Tetragonal Rb2SeF4Br2 from first principles

The starting structure is a calculated one, made by putting other elements into a structure from the Materials Project or the Crystallography Open Database and relaxing it with the learned potential PET-OMat.

Method
Our DFT code relaxed the cell in r2SCAN, with our DFT code's soft PAW datasets, plane waves to 500 eV, Gaussian smearing of 0.02 eV. That geometry also served for the hybrid HSE06 (VASP). A copy was also relaxed with PBEsol (our DFT code).

Computing times, on virtual CPUs of a shared AMD EPYC server
Method | k-points | One run
r2SCAN (our DFT code) | 5×5×5 | 28 s on 1 CPU
PBEsol (our DFT code) | 5×5×5 | 19 s on 1 CPU
MS2 (VASP) | 5×5×5 | not given
SCAN0 (VASP) | 3×3×3 | not given
HSE06 (VASP) | 3×3×3 | not given
One run is the wall time to compute the 9-atom cell from scratch, at fixed geometry with those k-points, plus any analysis of its bands, orbitals and charges, which differs between methods.

The formation energy's elemental references include the Br2 molecule.

Structure
data_Rb2SeF4Br2
_symmetry_space_group_name_H-M 'I4/mmm'
_symmetry_Int_Tables_number 139
_cell_length_a 7.19
_cell_length_b 7.19
_cell_length_c 9.042
_cell_angle_alpha 90
_cell_angle_beta 90
_cell_angle_gamma 90
loop_
_atom_site_label
_atom_site_fract_x
_atom_site_fract_y
_atom_site_fract_z
F1 0 0.2681 0
Se1 0 0 0
Br1 0 0 0.291
Rb1 0 0.5 0.25

Properties
Property | Method and value
Band gap (eV) | r2SCAN gives 2.26, HSE06 gives 2.79, PBEsol gives 2.15
Formation energy (eV/atom) | r2SCAN gives −1.973, PBEsol gives −1.890
Volume per atom (Å³) | r2SCAN gives 25.97, PBEsol gives 25.73
Mean static permittivity | r2SCAN gives 7.9, PBEsol gives 7.6

In r2SCAN the gap is direct; the valence edge is mainly Br p and F p; the conduction edge is mainly Se p and Br p. SCAN0 typically makes a semiconductor's gap 0.7 eV too wide. The hybrid SCAN0 in the program VASP disagrees on the band gap, giving 3.65 eV. Local-orbital LDA in the program CP2K disagrees on the volume per atom, giving 23.89 Å³.

Stability
At 0 K, r2SCAN finds no imaginary vibration at the zone centre, though PBEsol in the program VASP finds a vibration that is very soft or unstable.